Relaxed structures: InGa3Se4

Biaxial strain was applied to InGa3Se4 in the (100) plane. Positive strain is tensile. Indices refer to the conventional cell of the ordered crystal (Cm). On the hexagonal axes of the simpler crystal in which Ga and In aren't told apart, (100) is of the type {0001}. The atoms and the rest of the lattice relaxed, so that the only stress is the imposed one.

InGa3Se4 (Cm), -1.6% biaxial strain in the (100) plane, relaxed in r2SCAN+D3(BJ) (VASP):
{"group": "Cm", "cell": {"a": 16.634, "b": 3.754, "c": 6.517, "beta": 97.79}, "sites": [["Ga", "2a", 0.0776, 0, 0.0326], ["Ga", "2a", 0.4159, 0, 0.4687], ["Ga", "2a", 0.428, 0.5, 0.9789], ["In", "2a", 0.072, 0.5, 0.519], ["Se", "2a", 0.1481, 0.5, 0.8956], ["Se", "2a", 0.1565, 0, 0.3747], ["Se", "2a", 0.3488, 0.5, 0.2745], ["Se", "2a", 0.355, 0, 0.79]]}

InGa3Se4 (Cm), -1.6% biaxial strain in the (100) plane, relaxed in rev-vdW-DF2 (VASP):
{"group": "Cm", "cell": {"a": 16.587, "b": 3.79, "c": 6.58, "beta": 97.78}, "sites": [["Ga", "2a", 0.0786, 0, 0.0318], ["Ga", "2a", 0.415, 0, 0.4695], ["Ga", "2a", 0.4274, 0.5, 0.9786], ["In", "2a", 0.0728, 0.5, 0.5193], ["Se", "2a", 0.1508, 0.5, 0.8955], ["Se", "2a", 0.1586, 0, 0.3747], ["Se", "2a", 0.3465, 0.5, 0.2743], ["Se", "2a", 0.3523, 0, 0.7903]]}

InGa3Se4 (Cm), -0.8% biaxial strain in the (100) plane, relaxed in r2SCAN+D3(BJ) (VASP):
{"group": "Cm", "cell": {"a": 16.549, "b": 3.784, "c": 6.57, "beta": 97.83}, "sites": [["Ga", "2a", 0.0725, 0, 0.0214], ["Ga", "2a", 0.0844, 0.5, 0.5308], ["Ga", "2a", 0.4221, 0.5, 0.9681], ["In", "2a", 0.4273, 0, 0.4805], ["Se", "2a", 0.1451, 0.5, 0.2098], ["Se", "2a", 0.151, 0, 0.7247], ["Se", "2a", 0.3437, 0.5, 0.6264], ["Se", "2a", 0.3519, 0, 0.1043]]}

InGa3Se4 (Cm), -0.8% biaxial strain in the (100) plane, relaxed in rev-vdW-DF2 (VASP):
{"group": "Cm", "cell": {"a": 16.504, "b": 3.821, "c": 6.634, "beta": 97.86}, "sites": [["Ga", "2a", 0.0787, 0, 0.0314], ["Ga", "2a", 0.4149, 0, 0.4697], ["Ga", "2a", 0.4266, 0.5, 0.9781], ["In", "2a", 0.0737, 0.5, 0.5201], ["Se", "2a", 0.1508, 0.5, 0.8962], ["Se", "2a", 0.1585, 0, 0.3738], ["Se", "2a", 0.3467, 0.5, 0.275], ["Se", "2a", 0.3521, 0, 0.7898]]}

InGa3Se4 (Cm), +0.8% biaxial strain in the (100) plane, relaxed in r2SCAN+D3(BJ) (VASP):
{"group": "Cm", "cell": {"a": 16.375, "b": 3.845, "c": 6.676, "beta": 97.99}, "sites": [["Ga", "2a", 0.0781, 0, 0.0312], ["Ga", "2a", 0.4154, 0, 0.4698], ["Ga", "2a", 0.4261, 0.5, 0.9774], ["In", "2a", 0.0745, 0.5, 0.5209], ["Se", "2a", 0.1481, 0.5, 0.8967], ["Se", "2a", 0.156, 0, 0.3718], ["Se", "2a", 0.3495, 0.5, 0.2766], ["Se", "2a", 0.3545, 0, 0.7895]]}

InGa3Se4 (Cm), +0.8% biaxial strain in the (100) plane, relaxed in rev-vdW-DF2 (VASP):
{"group": "Cm", "cell": {"a": 16.327, "b": 3.883, "c": 6.741, "beta": 98.09}, "sites": [["Ga", "2a", 0.0748, 0, 0.0229], ["Ga", "2a", 0.0855, 0.5, 0.5302], ["Ga", "2a", 0.421, 0.5, 0.9689], ["In", "2a", 0.4245, 0, 0.4786], ["Se", "2a", 0.1483, 0.5, 0.2112], ["Se", "2a", 0.153, 0, 0.7242], ["Se", "2a", 0.3417, 0.5, 0.6274], ["Se", "2a", 0.3493, 0, 0.1026]]}

InGa3Se4 (Cm), +1.6% biaxial strain in the (100) plane, relaxed in r2SCAN+D3(BJ) (VASP):
{"group": "Cm", "cell": {"a": 16.308, "b": 3.876, "c": 6.729, "beta": 98.12}, "sites": [["Ga", "2a", 0.0781, 0, 0.0311], ["Ga", "2a", 0.4153, 0, 0.4698], ["Ga", "2a", 0.4255, 0.5, 0.9771], ["In", "2a", 0.0753, 0.5, 0.5214], ["Se", "2a", 0.1478, 0.5, 0.8973], ["Se", "2a", 0.1557, 0, 0.3712], ["Se", "2a", 0.3498, 0.5, 0.277], ["Se", "2a", 0.3546, 0, 0.7891]]}

InGa3Se4 (Cm), +1.6% biaxial strain in the (100) plane, relaxed in rev-vdW-DF2 (VASP):
{"group": "Cm", "cell": {"a": 16.227, "b": 3.914, "c": 6.794, "beta": 98.21}, "sites": [["Ga", "2a", 0.0793, 0, 0.0311], ["Ga", "2a", 0.4142, 0, 0.4697], ["Ga", "2a", 0.4244, 0.5, 0.9765], ["In", "2a", 0.0764, 0.5, 0.5222], ["Se", "2a", 0.1509, 0.5, 0.8981], ["Se", "2a", 0.1583, 0, 0.3721], ["Se", "2a", 0.347, 0.5, 0.2761], ["Se", "2a", 0.3515, 0, 0.7882]]}

InGa3Se4 (Cm), +1.6% biaxial strain in the (100) plane, other dimensions held, relaxed in r2SCAN+D3(BJ) (VASP):
{"group": "Cm", "cell": {"a": 16.469, "b": 3.876, "c": 6.729, "beta": 98.03}, "sites": [["Ga", "2a", 0.0774, 0, 0.0308], ["Ga", "2a", 0.4161, 0, 0.4702], ["Ga", "2a", 0.4261, 0.5, 0.9778], ["In", "2a", 0.0746, 0.5, 0.5207], ["Se", "2a", 0.1464, 0.5, 0.8966], ["Se", "2a", 0.1545, 0, 0.3705], ["Se", "2a", 0.3509, 0.5, 0.2777], ["Se", "2a", 0.3559, 0, 0.7897]]}

InGa3Se4 (Cm), +1.6% biaxial strain in the (100) plane, other dimensions held, relaxed in rev-vdW-DF2 (VASP):
{"group": "Cm", "cell": {"a": 16.421, "b": 3.914, "c": 6.794, "beta": 98.11}, "sites": [["Ga", "2a", 0.0785, 0, 0.0312], ["Ga", "2a", 0.415, 0, 0.4696], ["Ga", "2a", 0.4253, 0.5, 0.9769], ["In", "2a", 0.0755, 0.5, 0.5217], ["Se", "2a", 0.1493, 0.5, 0.8976], ["Se", "2a", 0.1569, 0, 0.3718], ["Se", "2a", 0.3483, 0.5, 0.2764], ["Se", "2a", 0.3531, 0, 0.7887]]}
